Relaxed structures: InAlP2

One point defect at a time was put into InAlP2: P vacancy (next to 2 Al and 2 In); Al interstitial. The perfect cell has 32 atoms. Its lattice was held, and the atoms relaxed.

A neutral P vacancy (next to 2 Al and 2 In) in InAlP2 (Aem2), 32-atom cell, relaxed in r2SCAN:
31
Lattice="0 -8.0359 0 8.0539 0 0 0 0 11.3401" pbc="T T T"
In 8.053 -3.952 0.038
In 8.048 -0.068 0.02
Al 4.048 -0.048 0
P 4.121 -6.023 1.286
P 4 -1.994 1.384
P 8.001 -6.043 1.524
P 8.039 -1.986 1.669
Al 6.007 -5.623 2.595
Al 2.075 -2.008 2.778
In 2.112 -6.015 2.891
In 5.905 -1.552 3.284
P 2.134 -0.138 4.223
P 5.951 -4.047 4.283
P 2.128 -3.891 4.26
In 7.861 -0.098 5.421
Al 3.983 -0.156 5.633
In 0.026 -4.067 5.711
Al 4.027 -4.095 5.655
P 3.961 -6.136 6.929
P 4.152 -2.095 6.996
P 0.109 -6.158 7.117
P 7.954 -2.007 7.171
Al 2.074 -6.094 8.462
In 6.018 -6.063 8.481
In 2.065 -2.02 8.501
Al 6.01 -2.043 8.503
P 2.128 -7.951 9.945
P 2.12 -4.153 9.92
P 5.946 -3.945 9.918
P 5.941 -0.135 9.919
Al 4.039 -3.969 11.331

A neutral P vacancy (next to 2 Al and 2 In) in InAlP2 (Aem2), 32-atom cell, relaxed in PBEsol:
31
Lattice="0 -8.0137 0 8.022 0 0 0 0 11.3104" pbc="T T T"
In 8.015 -3.946 0.047
In 8.016 -0.072 0.022
Al 4.031 -0.048 0.003
P 4.105 -6.01 1.285
P 3.993 -1.988 1.391
P 7.98 -6.033 1.519
P 7.99 -1.981 1.67
Al 5.987 -5.656 2.624
Al 2.061 -1.998 2.772
In 2.108 -5.998 2.885
In 5.875 -1.55 3.271
P 2.116 -3.879 4.249
P 2.115 -0.132 4.218
P 5.933 -4.022 4.27
In 7.812 -0.087 5.391
Al 4.013 -4.084 5.644
Al 4.001 -0.153 5.594
In 0.025 -4.051 5.698
P 3.948 -6.124 6.909
P 4.139 -2.086 6.975
P 0.099 -6.145 7.088
P 7.927 -1.986 7.138
Al 2.063 -6.075 8.436
In 5.99 -6.045 8.458
In 2.06 -2.008 8.472
Al 5.991 -2.035 8.48
P 2.115 -7.931 9.918
P 2.104 -4.135 9.894
P 5.926 -3.937 9.892
P 5.921 -0.129 9.893
Al 4.025 -3.959 11.307

A neutral Al interstitial in InAlP2 (Aem2), 32-atom cell, relaxed in r2SCAN:
33
Lattice="0 -8.0359 0 8.0539 0 0 0 0 11.3401" pbc="T T T"
In 8.044 -8.011 0.123
P 4.141 -6.008 1.227
P 3.893 -1.978 1.227
P 7.944 -5.955 1.528
P 0.089 -2.031 1.528
In 2.115 -5.981 2.769
Al 5.939 -5.997 2.766
Al 2.094 -1.989 2.766
In 5.919 -2.005 2.769
P 5.885 -7.908 4.16
P 5.889 -4.112 4.158
P 2.144 -3.874 4.158
P 2.148 -0.078 4.16
In 8.044 -8.011 5.477
Al 4.017 -3.993 5.546
Al 4.017 -8.011 5.588
In 8.044 -3.993 5.555
P 3.858 -5.989 6.867
P 4.175 -1.997 6.867
P 0.067 -6.051 7.216
P 7.967 -1.935 7.216
Al 2.103 -5.986 8.447
In 5.825 -5.889 8.443
In 2.208 -2.097 8.443
Al 5.931 -2 8.447
Al 8.044 -8.011 8.608
P 2.134 -7.93 9.861
P 2.131 -4.144 9.904
P 5.903 -3.842 9.904
P 5.899 -0.056 9.861
Al 4.017 -8.011 11.307
Al 4.017 -3.993 11.309
In 8.044 -3.993 11.274

A neutral Al interstitial in InAlP2 (Aem2), 32-atom cell, relaxed in PBEsol:
33
Lattice="0 -8.0137 0 8.022 0 0 0 0 11.3104" pbc="T T T"
In 8.012 -7.989 0.149
P 4.128 -5.988 1.22
P 3.873 -1.976 1.22
P 7.926 -5.929 1.536
P 0.075 -2.035 1.536
In 2.122 -5.962 2.766
Al 5.917 -5.98 2.762
Al 2.085 -1.983 2.762
In 5.879 -2.002 2.766
P 5.862 -7.891 4.148
P 2.139 -0.073 4.148
P 5.858 -4.099 4.158
P 2.143 -3.865 4.158
In 8.012 -7.989 5.452
In 8.012 -3.982 5.498
Al 4.001 -7.989 5.587
Al 4.001 -3.982 5.565
P 3.844 -5.979 6.863
P 4.158 -1.985 6.863
P 0.059 -6.004 7.151
P 7.943 -1.96 7.151
Al 2.08 -5.967 8.425
In 5.811 -5.877 8.428
In 2.19 -2.087 8.428
Al 5.921 -1.997 8.425
Al 8.012 -7.989 8.533
P 2.089 -7.909 9.848
P 5.913 -0.055 9.848
P 2.112 -4.13 9.879
P 5.889 -3.834 9.879
Al 4.001 -7.989 11.277
Al 4.001 -3.982 11.277
In 8.012 -3.982 11.251
